SbB4N5 (I-4)

SbB4N5 was built from AlB4N5 (I-4; itself made from BN by substitution) by replacing Al by Sb.

How was it computed?
We optimised the atoms and lattice with plane-wave PBEsol in VASP, keeping the symmetry. For comparison we relaxed it with the hybrid HSE06 (VASP).

Computing times, on virtual CPUs of a shared Intel Xeon server
Method | k-points | One run
PBEsol (VASP) | 8×8×8 | 84 s on 1 CPU
r2SCAN (VASP) | 8×8×8 | 2.9 min on 1 CPU
MS-PBEl (VASP) | 8×8×8 | 4.2 min on 1 CPU
PBE0 (VASP) | 4×4×4 | 6.9 min on 16 CPUs
HSE06 (VASP) | 4×4×4 | 7.8 min on 16 CPUs
RPA@r2SCAN (VASP) | n/a | 57 min on 16 CPUs
One run is the wall time to compute the 10-atom cell from scratch, at fixed geometry with those k-points, plus any analysis of its bands, orbitals and charges, which differs between methods. Semilocal runs correct the energies, forces and stresses of PBE0 (VASP) and HSE06 (VASP) for a coarse k-mesh, and a single run's time leaves them out. The RPA's time for a cell covers about twenty starts of its program, on the primitive cell and several k-meshes, which count as one run.

A machine-learned potential finds that this structure, once disturbed, distorts and gains at least 271 meV per atom. Spin-orbit coupling is left out of the properties listed below, though the crystal holds Sb. The HSE06 k-mesh is coarse, which can put its gap about 0.1 eV off.

What does the calculation predict?
Band gap (eV): PBEsol gives 0.23, HSE06 gives 0.82
Formation energy (eV/atom): PBEsol gives −0.346, HSE06 gives −0.184
Volume per atom (Å³): PBEsol gives 7.62, HSE06 gives 7.59
Harmonic-mean electron mass (m_e): HSE06 gives 0.564

The tight-binding model GFN1-xTB disagrees on the band gap, giving 3.41 eV. PBE0 typically makes a semiconductor's gap 0.5 eV too wide. The hybrid PBE0 in the program VASP disagrees on the band gap, giving 1.48 eV.

What is known of its stability?
At 0 K, PBEsol finds it unstable against strain. The RPA's numerical error is about 5 meV per atom in a crystal with a clear gap and 15 in one without, or at times three times that, so it doesn't resolve smaller differences. In RPA@r2SCAN (VASP), at the PBEsol geometry and so with some strain energy, this crystal's formation energy from the elements is −0.169 eV/atom.

Where are the atoms?
The crystal is tetragonal (I-4). Its primitive cell in JSON:
{"lattice_angstrom": [[-2.0516, -3.0477, -3.0477], [-2.0516, 3.0477, 3.0477], [2.0516, 3.0477, -3.0477]], "species": ["B", "B", "B", "B", "N", "N", "N", "N", "N", "Sb"], "fractional": [[0.9138, 0.7009, 0.5942], [0.2991, 0.8933, 0.2128], [0.6805, 0.0862, 0.7872], [0.1067, 0.3195, 0.4058], [0.2967, 0.9214, 0.8839], [0.75, 0.25, 0.5], [0.0375, 0.4128, 0.1161], [0.5872, 0.7033, 0.6246], [0.0786, 0.9625, 0.3754], [0.5, 0.5, 0.0]]}